La3ZnO4 (P-43m)

La3ZnO4 was modelled from GdO (F-43m) by replacing Gd by Zn, then replacing 75% of the Zn by La in an ordered pattern.

Method
Structure relaxed by r2SCAN in the program VASP. Relaxed separately: PBEsol (Quantum ESPRESSO) and the machine-learned potential MACE-MPA-0.

Computing times, on virtual CPUs of a shared server
Method | k-points | One run
r2SCAN (VASP) | 8×8×8 | not given
PBEsol (Quantum ESPRESSO) | 8×8×8 | 4.3 min on 4 CPUs
MACE-MPA-0 | n/a | under 1 s on 1 CPU
One run is the wall time to compute the 8-atom cell from scratch, at fixed geometry with those k-points, plus any analysis of its bands, orbitals and charges, which differs between methods.

A machine-learned potential finds that this structure, once disturbed, distorts and gains at least 34 meV per atom. The density of states is a broadened average over interpolated bands, and can be 20% or more from the value at the Fermi level itself. The orbitals' densities at the program's own Fermi level add up to more than the r2SCAN density of states. Two such values in three are over 10% too low, and some by half.

Structure
data_La3ZnO4
_symmetry_space_group_name_H-M 'P-43m'
_symmetry_Int_Tables_number 215
_cell_length_a 5.646
_cell_length_b 5.646
_cell_length_c 5.646
_cell_angle_alpha 90
_cell_angle_beta 90
_cell_angle_gamma 90
loop_
_atom_site_label
_atom_site_fract_x
_atom_site_fract_y
_atom_site_fract_z
O1 0.2958 0.2958 0.7042
La1 0 0.5 0.5
Zn1 0 0 0

Stability
At 0 K, local-orbital PBE in the program SIESTA finds it unstable, with imaginary vibration at the zone centre (down to 78i cm⁻¹).

Properties
Method | Formation energy (eV/atom) | Volume per atom (Å³) | Bulk modulus (GPa) | Density of states within 0.4 eV of E_F (states/eV per atom)
r2SCAN | −2.637 | 22.50 | n/a | 0.50
PBEsol | −2.419 | 21.99 | n/a | 0.50
MACE-MPA-0 | −2.643 | 22.85 | 79 | n/a

It has no band gap in r2SCAN, and the states at the Fermi level are mainly La f, La d and O p.